Relaxed structures: Pb2NbTiO6

In Pb2NbTiO6, every Ti atom was replaced by Zr, Ru or Sn. Each began in the structure of Pb2NbTiO6, and the atoms and the lattice relaxed within its symmetry.

Pb2NbSnO6 (P4/mmm), unstable to distortion according to a learned potential, relaxed in PBE:
{"group": "P4/mmm", "cell": {"a": 4.135, "c": 8.26}, "sites": [["Nb", "1d", 0.5, 0.5, 0.5], ["O", "2e", 0, 0.5, 0.5], ["O", "2f", 0, 0.5, 0], ["O", "2h", 0.5, 0.5, 0.2606], ["Pb", "2g", 0, 0, 0.2463], ["Sn", "1c", 0.5, 0.5, 0]]}

Pb2NbZrO6 (P4/mmm), held on the lattice of Pb2NbTiO6, relaxed in PBE:
{"group": "P4/mmm", "cell": {"a": 4.03, "c": 8.059}, "sites": [["Nb", "1d", 0.5, 0.5, 0.5], ["O", "2e", 0, 0.5, 0.5], ["O", "2f", 0, 0.5, 0], ["O", "2h", 0.5, 0.5, 0.2557], ["Pb", "2g", 0, 0, 0.2489], ["Zr", "1c", 0.5, 0.5, 0]]}
